Trigonal InSb4Se7 from first principles

InSb4Se7 was derived from InSb4Te7 (P-3m1) by replacing Te by Se.

VASP relaxed the cell in r2SCAN+rVV10, with PBE PAW potentials (Se, In_d, Sb), a 450 eV cutoff, Gaussian smearing of 0.1 eV. A copy was also relaxed with optPBE-vdW (VASP).

Computing times, on virtual CPUs of a shared AMD EPYC server
Method | k-points | One run
r2SCAN+rVV10 (VASP) | 9×9×2 | 3.3 min on 6 CPUs
optPBE-vdW (VASP) | 9×9×2 | 3.1 min on 2 CPUs
MS2 (VASP) | 9×9×2 | 36 min on 1 CPU
HSE06 (VASP) | 8×8×2 | 14 min on 16 CPUs
HSEsol (VASP) | 8×8×2 | 14 min on 16 CPUs
One run is the wall time to compute the 12-atom cell from scratch, at fixed geometry with those k-points, plus any analysis of its bands, orbitals and charges, which differs between methods. HSE06 (VASP) takes its exact exchange from every second k-point along each axis. HSEsol (VASP) takes its exact exchange from every second k-point along each axis.

optPBE-vdW is a nonlocal van der Waals functional whose exchange was fitted to molecular dimers. The density of states is a broadened average over interpolated bands, and can be 20% or more from the value at the Fermi level itself.

Trigonal, P-3m1 (No. 164), with a = 4.052 Å, c = 22.609 Å
In 1a (0, 0, 0)
Sb 2d (1/3, 2/3, 0.1585), 2d (1/3, 2/3, 0.4175)
Se 1b (0, 0, 1/2), 2c (0, 0, 0.2258), 2d (2/3, 1/3, 0.3494), 2d (2/3, 1/3, 0.0742)

Property | Method and value
Formation energy (eV/atom) | r2SCAN+rVV10 gives −0.308, optPBE-vdW gives −0.291
Volume per atom (Å³) | r2SCAN+rVV10 gives 26.79, optPBE-vdW gives 28.21
Density of states within 0.4 eV of E_F (states/eV per atom) | r2SCAN+rVV10 gives 0.24, optPBE-vdW gives 0.25
Highest phonon at Γ (cm⁻¹) | optPBE-vdW gives 194

It has no band gap in r2SCAN+rVV10, and the states at the Fermi level are mainly Se p and In s. It has none in HSE06 or HSEsol either.

At 0 K, optPBE-vdW finds no imaginary vibration at the zone centre.